Relaxed structures: Hg2ZnSb2

Biaxial strain was applied to Hg2ZnSb2 in the (0001) plane. Positive strain is tensile. The atoms and the rest of the lattice relaxed, so that the only stress is the imposed one.

Hg2ZnSb2 (P3m1), relaxed in r2SCAN (VASP):
{"group": "P3m1", "cell": {"a": 4.384, "c": 7.854}, "sites": [["Hg", "1b", "1/3", "2/3", 0.9776], ["Hg", "1c", "2/3", "1/3", 0.3776], ["Sb", "1a", 0, 0, 0.1545], ["Sb", "1b", "1/3", "2/3", 0.6153], ["Zn", "1a", 0, 0, 0.7584]]}

Hg2ZnSb2 (P3m1), -1% biaxial strain in the (0001) plane, relaxed in r2SCAN (VASP):
{"group": "P3m1", "cell": {"a": 4.339, "c": 7.929}, "sites": [["Hg", "1b", "1/3", "2/3", 0.9754], ["Hg", "1c", "2/3", "1/3", 0.3779], ["Sb", "1a", 0, 0, 0.1548], ["Sb", "1b", "1/3", "2/3", 0.6161], ["Zn", "1a", 0, 0, 0.7593]]}

Hg2ZnSb2 (P3m1), -1% biaxial strain in the (0001) plane, relaxed in PBEsol (VASP):
{"group": "P3m1", "cell": {"a": 4.287, "c": 7.807}, "sites": [["Hg", "1b", "1/3", "2/3", 0.9707], ["Hg", "1c", "2/3", "1/3", 0.3802], ["Sb", "1a", 0, 0, 0.1575], ["Sb", "1b", "1/3", "2/3", 0.6063], ["Zn", "1a", 0, 0, 0.7686]]}

Hg2ZnSb2 (P3m1), -1% biaxial strain in the (0001) plane, relaxed in TM (VASP):
{"group": "P3m1", "cell": {"a": 4.285, "c": 7.753}, "sites": [["Hg", "1b", "1/3", "2/3", 0.9691], ["Hg", "1c", "2/3", "1/3", 0.3785], ["Sb", "1a", 0, 0, 0.1557], ["Sb", "1b", "1/3", "2/3", 0.6046], ["Zn", "1a", 0, 0, 0.7754]]}

Hg2ZnSb2 (P3m1), -0.5% biaxial strain in the (0001) plane, relaxed in r2SCAN (VASP):
{"group": "P3m1", "cell": {"a": 4.361, "c": 7.891}, "sites": [["Hg", "1b", "1/3", "2/3", 0.9765], ["Hg", "1c", "2/3", "1/3", 0.3778], ["Sb", "1a", 0, 0, 0.1547], ["Sb", "1b", "1/3", "2/3", 0.6157], ["Zn", "1a", 0, 0, 0.7587]]}

Hg2ZnSb2 (P3m1), -0.5% biaxial strain in the (0001) plane, relaxed in PBEsol (VASP):
{"group": "P3m1", "cell": {"a": 4.308, "c": 7.766}, "sites": [["Hg", "1b", "1/3", "2/3", 0.9717], ["Hg", "1c", "2/3", "1/3", 0.3802], ["Sb", "1a", 0, 0, 0.1576], ["Sb", "1b", "1/3", "2/3", 0.6058], ["Zn", "1a", 0, 0, 0.7681]]}

Hg2ZnSb2 (P3m1), -0.5% biaxial strain in the (0001) plane, relaxed in TM (VASP):
{"group": "P3m1", "cell": {"a": 4.307, "c": 7.705}, "sites": [["Hg", "1b", "1/3", "2/3", 0.9734], ["Hg", "1c", "2/3", "1/3", 0.3807], ["Sb", "1a", 0, 0, 0.1588], ["Sb", "1b", "1/3", "2/3", 0.6064], ["Zn", "1a", 0, 0, 0.7642]]}

Hg2ZnSb2 (P3m1), +0.5% biaxial strain in the (0001) plane, relaxed in r2SCAN (VASP):
{"group": "P3m1", "cell": {"a": 4.405, "c": 7.82}, "sites": [["Hg", "1b", "1/3", "2/3", 0.9786], ["Hg", "1c", "2/3", "1/3", 0.3774], ["Sb", "1a", 0, 0, 0.1542], ["Sb", "1b", "1/3", "2/3", 0.615], ["Zn", "1a", 0, 0, 0.7581]]}

Hg2ZnSb2 (P3m1), +0.5% biaxial strain in the (0001) plane, relaxed in PBEsol (VASP):
{"group": "P3m1", "cell": {"a": 4.352, "c": 7.689}, "sites": [["Hg", "1b", "1/3", "2/3", 0.9736], ["Hg", "1c", "2/3", "1/3", 0.3801], ["Sb", "1a", 0, 0, 0.1576], ["Sb", "1b", "1/3", "2/3", 0.6046], ["Zn", "1a", 0, 0, 0.7674]]}

Hg2ZnSb2 (P3m1), +0.5% biaxial strain in the (0001) plane, relaxed in TM (VASP):
{"group": "P3m1", "cell": {"a": 4.35, "c": 7.631}, "sites": [["Hg", "1b", "1/3", "2/3", 0.974], ["Hg", "1c", "2/3", "1/3", 0.3794], ["Sb", "1a", 0, 0, 0.1576], ["Sb", "1b", "1/3", "2/3", 0.6041], ["Zn", "1a", 0, 0, 0.7683]]}

Hg2ZnSb2 (P3m1), +1% biaxial strain in the (0001) plane, relaxed in r2SCAN (VASP):
{"group": "P3m1", "cell": {"a": 4.427, "c": 7.784}, "sites": [["Hg", "1b", "1/3", "2/3", 0.9796], ["Hg", "1c", "2/3", "1/3", 0.3773], ["Sb", "1a", 0, 0, 0.1538], ["Sb", "1b", "1/3", "2/3", 0.6145], ["Zn", "1a", 0, 0, 0.7581]]}

Hg2ZnSb2 (P3m1), +1% biaxial strain in the (0001) plane, relaxed in PBEsol (VASP):
{"group": "P3m1", "cell": {"a": 4.373, "c": 7.651}, "sites": [["Hg", "1b", "1/3", "2/3", 0.9746], ["Hg", "1c", "2/3", "1/3", 0.3801], ["Sb", "1a", 0, 0, 0.1576], ["Sb", "1b", "1/3", "2/3", 0.6041], ["Zn", "1a", 0, 0, 0.7671]]}

Hg2ZnSb2 (P3m1), +1% biaxial strain in the (0001) plane, relaxed in TM (VASP):
{"group": "P3m1", "cell": {"a": 4.372, "c": 7.587}, "sites": [["Hg", "1b", "1/3", "2/3", 0.975], ["Hg", "1c", "2/3", "1/3", 0.3794], ["Sb", "1a", 0, 0, 0.1575], ["Sb", "1b", "1/3", "2/3", 0.6032], ["Zn", "1a", 0, 0, 0.7683]]}

Hg2ZnSb2 (P3m1), +1% biaxial strain in the (0001) plane, other dimensions held, relaxed in r2SCAN (VASP):
{"group": "P3m1", "cell": {"a": 4.427, "c": 7.855}, "sites": [["Hg", "1b", "1/3", "2/3", 0.9795], ["Hg", "1c", "2/3", "1/3", 0.3769], ["Sb", "1a", 0, 0, 0.1532], ["Sb", "1b", "1/3", "2/3", 0.6168], ["Zn", "1a", 0, 0, 0.757]]}

Hg2ZnSb2 (P3m1), +1% biaxial strain in the (0001) plane, other dimensions held, relaxed in PBEsol (VASP):
{"group": "P3m1", "cell": {"a": 4.373, "c": 7.726}, "sites": [["Hg", "1b", "1/3", "2/3", 0.9742], ["Hg", "1c", "2/3", "1/3", 0.3799], ["Sb", "1a", 0, 0, 0.1566], ["Sb", "1b", "1/3", "2/3", 0.606], ["Zn", "1a", 0, 0, 0.7667]]}
